Relaxed structures: HfSnPtS6

In HfSnPtS6, every Hf atom was replaced by Ti or Zr. Each began in the structure of HfSnPtS6, and the atoms and the lattice relaxed within its symmetry.

HfSnPtS6 (P-31c), relaxed in rev-vdW-DF2 (Quantum ESPRESSO):
{"group": "P-31c", "cell": {"a": 6.232, "c": 11.847}, "sites": [["Hf", "2d", "1/3", "2/3", 0.75], ["Pt", "2a", 0, 0, 0.25], ["S", "12i", 0.0016, 0.3141, 0.8708], ["Sn", "2c", "1/3", "2/3", 0.25]]}

HfSnPtS6 (P-31c), relaxed in SCAN+rVV10 (VASP):
{"group": "P-31c", "cell": {"a": 6.194, "c": 11.853}, "sites": [["Hf", "2d", "1/3", "2/3", 0.75], ["Pt", "2a", 0, 0, 0.25], ["S", "12i", 0.0009, 0.313, 0.8687], ["Sn", "2c", "1/3", "2/3", 0.25]]}

TiSnPtS6 (P-31c), relaxed in rev-vdW-DF2 (Quantum ESPRESSO):
{"group": "P-31c", "cell": {"a": 6.152, "c": 11.543}, "sites": [["Pt", "2a", 0, 0, 0.25], ["S", "12i", 0.0156, 0.3268, 0.8711], ["Sn", "2c", "1/3", "2/3", 0.25], ["Ti", "2d", "1/3", "2/3", 0.75]]}

TiSnPtS6 (P-31c), relaxed in SCAN+rVV10 (VASP):
{"group": "P-31c", "cell": {"a": 6.121, "c": 11.663}, "sites": [["Pt", "2a", 0, 0, 0.25], ["S", "12i", 0.013, 0.324, 0.8682], ["Sn", "2c", "1/3", "2/3", 0.25], ["Ti", "2d", "1/3", "2/3", 0.75]]}

ZrSnPtS6 (P-31c), relaxed in rev-vdW-DF2 (Quantum ESPRESSO) (doubtful: two programs disagree under rev-vdW-DF2):
{"group": "P-31c", "cell": {"a": 6.243, "c": 11.84}, "sites": [["Pt", "2a", 0, 0, 0.25], ["S", "12i", 0.001, 0.3126, 0.3715], ["Sn", "2c", "1/3", "2/3", 0.25], ["Zr", "2d", "1/3", "2/3", 0.75]]}

ZrSnPtS6 (P-31c), relaxed in SCAN+rVV10 (VASP):
{"group": "P-31c", "cell": {"a": 6.224, "c": 11.85}, "sites": [["Pt", "2a", 0, 0, 0.25], ["S", "12i", 0.0031, 0.3122, 0.3694], ["Sn", "2c", "1/3", "2/3", 0.25], ["Zr", "2d", "1/3", "2/3", 0.75]]}

TiSnPtS6 (P-31c), held on the lattice of HfSnPtS6, relaxed in r2SCAN+rVV10 (VASP):
{"group": "P-31c", "cell": {"a": 6.204, "c": 11.919}, "sites": [["Pt", "2a", 0, 0, 0.25], ["S", "12i", 0.0128, 0.3247, 0.8649], ["Sn", "2c", "1/3", "2/3", 0.25], ["Ti", "2d", "1/3", "2/3", 0.75]]}

TiSnPtS6 (P-31c), held on the lattice of HfSnPtS6, relaxed in rev-vdW-DF2 (Quantum ESPRESSO):
{"group": "P-31c", "cell": {"a": 6.232, "c": 11.847}, "sites": [["Pt", "2a", 0, 0, 0.25], ["S", "12i", 0.0158, 0.3257, 0.8665], ["Sn", "2c", "1/3", "2/3", 0.25], ["Ti", "2d", "1/3", "2/3", 0.75]]}

TiSnPtS6 (P-31c), held on the lattice of HfSnPtS6, relaxed in SCAN+rVV10 (VASP):
{"group": "P-31c", "cell": {"a": 6.195, "c": 11.896}, "sites": [["Pt", "2a", 0, 0, 0.25], ["S", "12i", 0.0131, 0.3231, 0.8642], ["Sn", "2c", "1/3", "2/3", 0.25], ["Ti", "2d", "1/3", "2/3", 0.75]]}
